Relaxed structures: YSc

One point defect at a time was put into strained YSc: Sc vacancy; Y-on-Sc antisite; Y vacancy. The perfect cell has 36 atoms. Its lattice was held, and the atoms relaxed.

YSc (P-6m2), under -2.4% of biaxial strain in the (0001) plane, relaxed in PBEsol (Quantum ESPRESSO):
{"group": "P-6m2", "cell": {"a": 3.363, "c": 5.402}, "sites": [["Sc", "1f", "2/3", "1/3", 0.5], ["Y", "1a", 0, 0, 0]]}

A neutral Sc vacancy in YSc (P-6m2), under -2.4% of biaxial strain in the (0001) plane, 36-atom cell, relaxed in PBEsol (Quantum ESPRESSO):
{"group": "P-6m2", "cell": {"a": 10.09, "c": 10.804}, "sites": [["Sc", "1b", 0, 0, 0.5], ["Sc", "1c", "1/3", "2/3", 0], ["Sc", "1d", "1/3", "2/3", 0.5], ["Sc", "1e", "2/3", "1/3", 0], ["Sc", "1f", "2/3", "1/3", 0.5], ["Sc", "6l", 0.0037, 0.3407, 0], ["Sc", "6m", 0.3333, 0.0015, 0.5], ["Y", "6n", 0.2206, 0.1103, 0.2491], ["Y", "6n", 0.2228, 0.4456, 0.2519], ["Y", "6n", 0.5555, 0.111, 0.2485]]}

A neutral Y-on-Sc antisite in YSc (P-6m2), under -2.4% of biaxial strain in the (0001) plane, 36-atom cell, relaxed in PBEsol (Quantum ESPRESSO):
{"group": "P-6m2", "cell": {"a": 10.09, "c": 10.804}, "sites": [["Sc", "1b", 0, 0, 0.5], ["Sc", "1c", "1/3", "2/3", 0], ["Sc", "1d", "1/3", "2/3", 0.5], ["Sc", "1e", "2/3", "1/3", 0], ["Sc", "1f", "2/3", "1/3", 0.5], ["Sc", "6l", 0.337, 0.0011, 0], ["Sc", "6m", 0.0008, 0.3344, 0.5], ["Y", "1a", 0, 0, 0], ["Y", "6n", 0.2221, 0.4443, 0.2487], ["Y", "6n", 0.2243, 0.1122, 0.2543], ["Y", "6n", 0.5554, 0.1109, 0.2506]]}

A neutral Y vacancy in YSc (P-6m2), under -2.4% of biaxial strain in the (0001) plane, 36-atom cell, relaxed in PBEsol (Quantum ESPRESSO):
{"group": "P-6m2", "cell": {"a": 10.09, "c": 10.804}, "sites": [["Sc", "6n", 0.1098, 0.5549, 0.2464], ["Sc", "6n", 0.1103, 0.2205, 0.2523], ["Sc", "6n", 0.4455, 0.2227, 0.2503], ["Y", "1b", 0, 0, 0.5], ["Y", "1c", "1/3", "2/3", 0], ["Y", "1d", "1/3", "2/3", 0.5], ["Y", "1e", "2/3", "1/3", 0], ["Y", "1f", "2/3", "1/3", 0.5], ["Y", "6l", 0.33, 0.0022, 0], ["Y", "6m", 0.0006, 0.3343, 0.5]]}
